Relaxed structures: Ga4Al2AsSb5

One point defect at a time was put into Ga4Al2AsSb5: Ga-on-Al antisite (next to 4 Sb); Sb vacancy (site 5 of 5). The perfect cell has 36 atoms. Its lattice was held, and the atoms relaxed.

A neutral Ga-on-Al antisite (next to 4 Sb) in Ga4Al2AsSb5 (P1), 36-atom cell, relaxed in r2SCAN:
36
Lattice="1.973 4.2962 -8.3691 -9.3455 -2.1475 0.0065 -1.9732 8.5894 8.3675" pbc="T T T"
Sb -6.39 2.149 -5.876
Ga -4.877 4.294 -5.463
Sb -0.558 2.157 -4.512
Sb -0.557 6.435 -4.512
Ga 0.937 4.296 -4.169
Al 0.942 8.59 -4.17
As -3.934 4.296 -3.14
Ga -2.595 2.152 -2.814
Ga -2.594 6.44 -2.814
Sb -7.324 2.148 -1.769
Sb -7.317 6.444 -1.757
Al -5.793 0.002 -1.486
Al -5.793 4.294 -1.484
Al -5.788 8.591 -1.481
Sb -1.481 2.148 -0.38
Sb -1.481 6.443 -0.38
Sb -1.481 10.738 -0.381
Ga -9.305 2.148 -0.01
Ga -9.305 6.443 -0.005
Sb -4.925 0 1.047
Sb -4.919 4.291 1.048
Sb -4.921 8.594 1.051
Ga -3.434 2.143 1.397
Ga -3.439 6.443 1.392
Ga -3.434 10.743 1.394
Sb -8.351 2.148 2.481
Sb -8.351 6.442 2.484
Ga -6.844 4.295 2.903
Ga -6.85 8.592 2.905
Sb -2.54 6.442 3.856
Al -1.033 8.591 4.2
As -5.904 4.293 5.228
As -5.905 8.591 5.227
Ga -4.573 6.442 5.556
Sb -9.292 6.441 6.613
Ga -11.281 6.443 8.366

A neutral Ga-on-Al antisite (next to 4 Sb) in Ga4Al2AsSb5 (P1), 36-atom cell, relaxed in PBEsol:
36
Lattice="1.9625 4.2814 -8.3493 -9.312 -2.1401 0.0026 -1.9634 8.5629 8.3491" pbc="T T T"
Sb -6.371 2.141 -5.866
Ga -4.861 4.28 -5.45
Sb -0.562 2.15 -4.501
Sb -0.561 6.413 -4.5
Ga 0.932 4.281 -4.159
Al 0.938 8.562 -4.159
As -3.916 4.282 -3.137
Ga -2.593 2.145 -2.806
Ga -2.592 6.419 -2.806
Sb -7.302 2.141 -1.767
Sb -7.293 6.424 -1.753
Al -5.769 0.002 -1.486
Al -5.769 4.279 -1.483
Al -5.764 8.564 -1.48
Sb -1.476 2.141 -0.384
Sb -1.476 6.422 -0.383
Sb -1.476 10.704 -0.384
Ga -9.271 2.141 -0.01
Ga -9.272 6.423 -0.005
Ga -9.274 10.705 -0.002
Sb -4.911 0 1.043
Sb -4.904 4.277 1.045
Sb -4.906 8.568 1.049
Ga -3.417 2.136 1.392
Ga -3.423 6.423 1.387
Ga -3.417 10.709 1.39
Sb -8.319 2.142 2.47
Sb -8.32 6.422 2.474
Ga -6.817 4.282 2.897
Ga -6.824 8.566 2.899
Sb -2.536 6.421 3.848
Al -1.028 8.564 4.192
As -5.876 4.28 5.211
As -5.877 8.565 5.211
Ga -4.561 6.422 5.545
Sb -9.258 6.422 6.598

A neutral Sb vacancy (site 5 of 5) in Ga4Al2AsSb5 (P1), 36-atom cell, relaxed in r2SCAN:
35
Lattice="1.973 4.2962 -8.3691 -9.3455 -2.1475 0.0065 -1.9732 8.5894 8.3675" pbc="T T T"
Sb -6.38 2.093 -5.888
Ga -5.219 4.285 -5.069
Sb -0.646 2.205 -4.748
Sb -0.672 6.318 -4.747
Al 0.934 4.25 -4.115
As -3.911 8.606 -3.11
As -3.9 4.284 -3.027
Ga -2.489 2.11 -2.856
Ga -2.556 6.465 -2.869
Sb -7.386 6.431 -1.833
Sb -7.194 2.022 -1.681
Al -5.839 8.589 -1.504
Al -5.846 4.307 -1.418
Al -5.358 0.029 -0.974
Sb -1.5 2.129 -0.38
Sb -1.441 6.436 -0.416
Sb -1.483 10.764 -0.369
Ga -9.276 2.117 -0.037
Ga -9.303 6.457 0.008
Ga -3.781 1.777 1.046
Sb -4.927 8.608 1.031
Sb -4.884 4.273 1.071
Ga -3.744 11.055 1.084
Ga -3.381 6.47 1.382
Sb -8.345 2.189 2.474
Sb -8.332 6.455 2.5
Ga -6.795 4.327 2.935
Ga -6.793 8.573 2.974
Sb -2.467 6.489 3.849
Al -1.132 4.208 4.109
Al -1.004 8.714 4.226
As -5.849 8.587 5.328
Ga -4.497 6.453 5.549
Sb -9.14 6.602 6.678
Ga -11.234 6.46 8.298

A neutral Sb vacancy (site 5 of 5) in Ga4Al2AsSb5 (P1), 36-atom cell, relaxed in PBEsol:
35
Lattice="1.9625 4.2814 -8.3493 -9.312 -2.1401 0.0026 -1.9634 8.5629 8.3491" pbc="T T T"
Sb -6.365 2.083 -5.883
Ga -5.206 4.269 -5.052
Sb -0.665 2.203 -4.773
Sb -0.68 6.284 -4.755
Al 0.93 4.226 -4.097
As -3.893 8.58 -3.098
As -3.881 4.266 -3.01
Ga -2.48 2.103 -2.853
Ga -2.552 6.442 -2.869
Sb -7.372 6.406 -1.835
Sb -7.152 1.984 -1.674
Al -5.828 8.563 -1.504
Al -5.831 4.285 -1.413
Al -5.299 0.018 -0.914
Sb -1.498 2.123 -0.379
Sb -1.432 6.413 -0.426
Sb -1.482 10.735 -0.368
Ga -9.235 2.111 -0.04
Ga -9.274 6.438 0.012
Ga -3.777 1.743 1.035
Sb -4.915 8.59 1.03
Ga -3.758 11.057 1.047
Sb -4.858 4.251 1.074
Ga -3.359 6.455 1.375
Sb -8.312 2.189 2.464
Sb -8.297 6.437 2.492
Ga -6.765 4.315 2.935
Ga -6.77 8.552 2.98
Sb -2.453 6.477 3.841
Al -1.134 4.186 4.088
Al -1.001 8.706 4.217
As -5.831 8.562 5.33
Ga -4.483 6.437 5.535
Sb -9.091 6.605 6.659
Ga -11.185 6.443 8.268
